Relaxed structures: MgGd2Ge2

A uniaxial stress strained MgGd2Ge2 along [001]. Positive strain is tensile. The atoms and the rest of the lattice relaxed, so that the only stress is the imposed one.

MgGd2Ge2 (P4/mbm), spin-polarized, relaxed in PBE (VASP):
{"group": "P4/mbm", "cell": {"a": 7.348, "c": 4.288}, "sites": [["Gd", "4g", 0.1774, 0.3226, 0], ["Ge", "4h", 0.1227, 0.6227, 0.5], ["Mg", "2b", 0, 0, 0.5]]}

MgGd2Ge2 (P4/mbm), -0.75% uniaxial strain along [001], spin-polarized, relaxed in PBE (VASP):
{"group": "P4/mbm", "cell": {"a": 7.364, "c": 4.256}, "sites": [["Gd", "4g", 0.1774, 0.3226, 0], ["Ge", "4h", 0.1225, 0.6225, 0.5], ["Mg", "2b", 0, 0, 0.5]]}

MgGd2Ge2 (P4/mbm), +0.75% uniaxial strain along [001], spin-polarized, relaxed in PBE (VASP):
{"group": "P4/mbm", "cell": {"a": 7.331, "c": 4.32}, "sites": [["Gd", "4g", 0.1773, 0.3227, 0], ["Ge", "4h", 0.123, 0.623, 0.5], ["Mg", "2b", 0, 0, 0.5]]}

MgGd2Ge2 (P4/mbm), +1.5% uniaxial strain along [001], spin-polarized, relaxed in PBE (VASP):
{"group": "P4/mbm", "cell": {"a": 7.315, "c": 4.353}, "sites": [["Gd", "4g", 0.1773, 0.3227, 0], ["Ge", "4h", 0.1232, 0.6232, 0.5], ["Mg", "2b", 0, 0, 0.5]]}

MgGd2Ge2 (P4/mbm), +1.5% uniaxial strain along [001], other dimensions held, spin-polarized, relaxed in PBE (VASP):
{"group": "P4/mbm", "cell": {"a": 7.348, "c": 4.353}, "sites": [["Gd", "4g", 0.1773, 0.3227, 0], ["Ge", "4h", 0.123, 0.623, 0.5], ["Mg", "2b", 0, 0, 0.5]]}
